Computed properties of Al4B3P7 (Cm)

Al4B3P7 was modelled from Ga4B3P7 (Cm; itself made from GaP by substitution) by replacing Ga by Al.

The geometry is from PBE (VASP, 520 eV cutoff) under symmetry constraints. Single-point runs followed with the hybrid HSE06 (VASP). Values from the machine-learned potential PET-OMat-S+D3(BJ) follow a separate relaxation.

Computing times, on virtual CPUs of a shared server
Method | k-points | One run
PBE (VASP) | 7×7×3 | 4.7 min on 1 CPU
HSE06 (VASP) | 4×4×2 | 11 min on 8 CPUs
PET-OMat-S+D3(BJ) | n/a | under 1 s on 1 CPU
One run is the wall time to compute the 14-atom cell from scratch, at fixed geometry with those k-points, plus any analysis of its bands, orbitals and charges, which differs between methods.

The formation energy's elemental references include orthorhombic P.

data_Al4B3P7
_symmetry_space_group_name_H-M 'Cm'
_symmetry_Int_Tables_number 8
_cell_length_a 15.916
_cell_length_b 3.553
_cell_length_c 8.857
_cell_angle_alpha 90
_cell_angle_beta 112.46
_cell_angle_gamma 90
loop_
_atom_site_label
_atom_site_fract_x
_atom_site_fract_y
_atom_site_fract_z
B1 0.8445 0 0.5577
B2 0.155 0 0.4197
B3 0.7196 0 0.1656
P1 0.5963 0 0.4573
P2 0.8464 0 0.335
P3 0.1586 0 0.1964
P4 0.4281 0 0.0382
P5 0.7071 0 0.9303
P6 0.9754 0 0.7096
P7 0.2817 0 0.5858
Al1 0.0071 0 0.994
Al2 0.2781 0 0.8548
Al3 0.5677 0 0.7019
Al4 0.4345 0 0.3037

Al has 4 P at 2.29 to 2.41 Å; B has 4 P at 1.98 to 2.10 Å.

Method | Band gap (eV) | Formation energy (eV/atom) | Volume per atom (Å³) | Bulk modulus (GPa)
PBE | 0.85 | −0.352 | 16.53 | n/a
HSE06 | 1.56 | n/a | n/a | n/a
PET-OMat-S+D3(BJ) | n/a | −0.346 | 16.06 | 111

In PBE the gap is indirect; the valence edge is mainly P p.

At 0 K, PET-OMat-S+D3(BJ) finds no imaginary vibration in a supercell of 28 atoms.